Computed properties of KRbCa2AsSb (P4mm)

KRbCa2AsSb was derived from Cs2Ca2AsSb (P4mm) by replacing 50% of the Cs by Rb in an ordered pattern, then replacing Cs by K.

We optimised the atoms and lattice with plane-wave r2SCAN in our DFT code, keeping the symmetry. We then ran the hybrid HISS+SOC (our DFT code) on the result. For comparison we relaxed it with PBEsol (our DFT code) and the machine-learned potential PET-OMAD-S.

Computing times, on virtual CPUs of a shared AMD EPYC server
Method | k-points | One run
r2SCAN (our DFT code) | 5×5×3 | 27 s on 1 CPU
PBEsol (our DFT code) | 5×5×3 | 20 s on 1 CPU
r2SCAN+D4 (our DFT code) | 5×5×3 | 15 s on 1 CPU
MGGAC (VASP) | 5×5×3 | not given
HSE06 (VASP) | 3×3×2 | not given
HISS+SOC (our DFT code) | 3×3×2 | 2.2 min on 2 CPUs
G0W0@LDA (ABINIT) | 2×2×2 | not given
QSGW (VASP) | 2×2×1 | not given
PET-OMAD-S | n/a | under 1 s on 1 CPU
One run is the wall time to compute the 6-atom cell from scratch, at fixed geometry with those k-points, plus any analysis of its bands, orbitals and charges, which differs between methods.

HISS is a doubly range-separated hybrid on PBE, with exact exchange only at middle range.

The crystal is tetragonal (P4mm). Its primitive cell in extended XYZ format, in Å:
6
Lattice="5.2516 0 0 0 5.2516 0 0 0 8.0915" pbc="T T T"
Ca 2.626 0 5.247
Ca 0 2.626 5.247
As 2.626 2.626 6.645
Sb 0 0 3.527
K 0 0 0.031
Rb 2.626 2.626 2.115

At 0 K, r2SCAN finds no imaginary vibration at the zone centre.

Property | r2SCAN | PBEsol | HISS+SOC | PET-OMAD-S
Band gap (eV) | 1.90 | 1.43 | 2.09 | n/a
Formation energy (eV/atom) | −1.011 | −0.819 | n/a | −0.819
Volume per atom (Å³) | 37.19 | 36.06 | n/a | 36.06
Bulk modulus (GPa) | n/a | 21 | n/a | 20
Harmonic-mean electron mass (m_e) | 0.271 | 0.234 | n/a | n/a
Mean electronic permittivity | 5.36 | 6.14 | n/a | n/a
Shear modulus (GPa) | n/a | 10 | n/a | 10
Debye temperature from elasticity (K) | n/a | 180 | n/a | 177
Highest TO phonon at Γ (cm⁻¹) | 213 | 211 | n/a | 210

In r2SCAN the gap is nearly direct. QSGW tends to overestimate gaps. The self-consistent QSGW in the program VASP gives a band gap of 2.65 eV. MGGAC in the program VASP disagrees on the harmonic-mean electron mass, giving 0.766 m_e. The cohesive energies that follow leave out zero-point motion and spin-orbit coupling. Auxiliary-field quantum Monte Carlo (AFQMC, in our DFT code with VASP) gives a cohesive energy of 2.80 ± 0.09 eV/atom at the r2SCAN geometry, while PBEsol gives 2.91, r2SCAN gives 2.87, Hartree-Fock gives 1.63 and the RPA on Hartree-Fock's orbitals gives 2.56.